Crystal record: B2Si3GeP2 (C2)

B2Si3GeP2 was derived from BSi2P (I-42d) by replacing 25% of the Si by Ge in an ordered pattern.

We optimised the atoms and lattice with plane-wave HSE06 in our DFT code, keeping the symmetry. We then ran r2SCAN+SOC (our DFT code) and RPA@r2SCAN (VASP) on the result. For comparison we relaxed it with r2SCAN (our DFT code).

Computing times, on virtual CPUs of a shared Intel Xeon server
Method | k-points | One run
HSE06 (our DFT code) | 5×5×5 | 1.7 min on 2 CPUs
r2SCAN (our DFT code) | 7×7×7 | 3 min on 1 CPU
MS-PBEl (VASP) | 7×7×7 | not given
r2SCAN+SOC (our DFT code) | 7×7×7 | 5.6 min on 2 CPUs
RPA@r2SCAN (VASP) | n/a | not given
One run is the wall time to compute the 8-atom cell from scratch, at fixed geometry with those k-points, plus any analysis of its bands, orbitals and charges, which differs between methods. Semilocal runs correct the energies, forces and stresses of HSE06 (our DFT code) for a coarse k-mesh, and a single run's time leaves them out. The RPA's time for a cell covers about twenty starts of its program, on the primitive cell and several k-meshes, which count as one run.

The formation energy's elemental references include orthorhombic P. The RPA's numerical error is about 5 meV per atom in a crystal with a clear gap and 15 in one without, or at times three times that, so it doesn't resolve smaller differences.

Property | Method and value
Band gap (eV) | HSE06 gives 1.00, r2SCAN gives 0.62, r2SCAN+SOC gives 0.60
Formation energy (eV/atom) | HSE06 gives −0.151, r2SCAN gives −0.157, RPA@r2SCAN gives −0.174
Volume per atom (Å³) | HSE06 gives 15.51, r2SCAN gives 15.58
Harmonic-mean hole mass (m_e) | r2SCAN gives 0.27

In HSE06 the gap is nearly direct. PBEsol in our DFT code disagrees on the band gap, giving 0.31 eV. WC in the program GPAW disagrees on the band gap, giving 0.32 eV. The cohesive energies that follow leave out zero-point motion and spin-orbit coupling. Auxiliary-field quantum Monte Carlo (AFQMC, in our DFT code with VASP) gives a cohesive energy of 4.80 ± 0.05 eV/atom at the HSE06 geometry, while PBEsol gives 5.15, r2SCAN gives 4.78, Hartree-Fock gives 2.97 and the RPA on Hartree-Fock's orbitals gives 4.45.

At 0 K, HSE06 finds no imaginary vibration at the zone centre. In RPA@r2SCAN (VASP), at the HSE06 geometry, this crystal's energy of mixing from BSi2P and BGe2P in the I-42d structure is 0.4 meV/atom.

data_B2Si3GeP2
_symmetry_space_group_name_H-M 'C2'
_symmetry_Int_Tables_number 5
_cell_length_a 11.109
_cell_length_b 4.999
_cell_length_c 5.002
_cell_angle_alpha 90
_cell_angle_beta 116.66
_cell_angle_gamma 90
loop_
_atom_site_label
_atom_site_fract_x
_atom_site_fract_y
_atom_site_fract_z
B1 0.1274 0.1199 0.3845
Ge1 0 0.3244 0
Si1 0.25 0.3751 0.7018
Si2 0 0.9229 0.5
P1 0.3731 0.1313 0.1277

Si has 2 B at 2.01 to 2.02 and 2 P at 2.29 to 2.30 Å; Ge has 2 B at 2.07 and 2 P at 2.36 Å.